Relaxed structures: CaMn2Sb2

Hydrostatic pressure was applied to CaMn2Sb2. The atoms and the lattice relaxed at each pressure.

CaMn2Sb2 (P-3m1), at 2 GPa, spin-polarized, relaxed in PBE (VASP):
{"group": "P-3m1", "cell": {"a": 4.394, "c": 7.365}, "sites": [["Ca", "1a", 0, 0, 0], ["Mn", "2d", "1/3", "2/3", 0.3881], ["Sb", "2d", "1/3", "2/3", 0.7444]]}

CaMn2Sb2 (P-3m1), at 4 GPa, spin-polarized, relaxed in PBE (VASP):
{"group": "P-3m1", "cell": {"a": 4.335, "c": 7.285}, "sites": [["Ca", "1a", 0, 0, 0], ["Mn", "2d", "1/3", "2/3", 0.3888], ["Sb", "2d", "1/3", "2/3", 0.7458]]}

CaMn2Sb2 (P-3m1), at 6 GPa, spin-polarized, relaxed in PBE (VASP):
{"group": "P-3m1", "cell": {"a": 4.285, "c": 7.218}, "sites": [["Ca", "1a", 0, 0, 0], ["Mn", "2d", "1/3", "2/3", 0.3897], ["Sb", "2d", "1/3", "2/3", 0.7472]]}
